Relaxed structures: KOsOCl4

In KOsOCl4, a fraction x of the Os atoms was replaced by Ru. Every composition used one cell of 14 atoms with 2 of these sites, and the atoms and the lattice relaxed.

KOsOCl4 (P-1), spin-polarized, relaxed in r2SCAN+D3(BJ) (VASP):
{"group": "P-1", "cell": {"a": 3.706, "b": 6.342, "c": 7.224, "alpha": 72.5, "beta": 90.0, "gamma": 73.02}, "sites": [["Cl", "2i", 0.3534, 0.2935, 0.1954], ["Cl", "2i", 0.3599, 0.2805, 0.6601], ["K", "1a", 0, 0, 0], ["O", "1b", 0, 0, 0.5], ["Os", "1f", 0.5, 0, 0.5]]}

KOsOCl4 (started in P-1), spin-polarized, relaxed in rev-vdW-DF2 (VASP) (doubtful: it relaxed to a cell whose proportions differ from the given one's by over 8%):
{"group": "C2/m", "cell": {"a": 12.064, "b": 3.726, "c": 7.236, "beta": 108.29}, "sites": [["Cl", "4i", 0.1421, 0.5, 0.3399], ["Cl", "4i", 0.1481, 0.5, 0.8061], ["K", "2a", 0, 0, 0], ["O", "2c", 0, 0, 0.5], ["Os", "2d", 0, 0.5, 0.5]]}

K2RuOsO2Cl8 (P-1), spin-polarized, relaxed in rev-vdW-DF2 (VASP) (doubtful: it relaxed to a cell whose proportions differ from the given one's by over 8%):
{"group": "P-1", "cell": {"a": 6.293, "b": 7.439, "c": 8.036, "alpha": 103.36, "beta": 112.01, "gamma": 107.22}, "sites": [["Cl", "2i", 0.0534, 0.3474, 0.3391], ["Cl", "2i", 0.0583, 0.8507, 0.3424], ["Cl", "2i", 0.4908, 0.4212, 0.1927], ["Cl", "2i", 0.491, 0.9214, 0.1952], ["K", "1a", 0, 0, 0], ["K", "1c", 0, 0.5, 0], ["O", "2i", 0.4995, 0.7441, 0.4999], ["Os", "1h", 0.5, 0.5, 0.5], ["Ru", "1f", 0.5, 0, 0.5]]}

KRuOCl4 (C2/m), spin-polarized, relaxed in r2SCAN+D3(BJ) (VASP):
{"group": "C2/m", "cell": {"a": 12.001, "b": 3.669, "c": 7.243, "beta": 108.33}, "sites": [["Cl", "4i", 0.142, 0.5, 0.3422], ["Cl", "4i", 0.1479, 0.5, 0.8047], ["K", "2a", 0, 0, 0], ["O", "2c", 0, 0, 0.5], ["Ru", "2d", 0, 0.5, 0.5]]}

KRuOCl4 (C2/m), spin-polarized, relaxed in rev-vdW-DF2 (VASP) (doubtful: it relaxed to a cell whose proportions differ from the given one's by over 8%):
{"group": "C2/m", "cell": {"a": 11.951, "b": 3.683, "c": 7.258, "beta": 108.42}, "sites": [["Cl", "4i", 0.1435, 0.5, 0.3421], ["Cl", "4i", 0.1493, 0.5, 0.8059], ["K", "2a", 0, 0, 0], ["O", "2c", 0, 0, 0.5], ["Ru", "2d", 0, 0.5, 0.5]]}
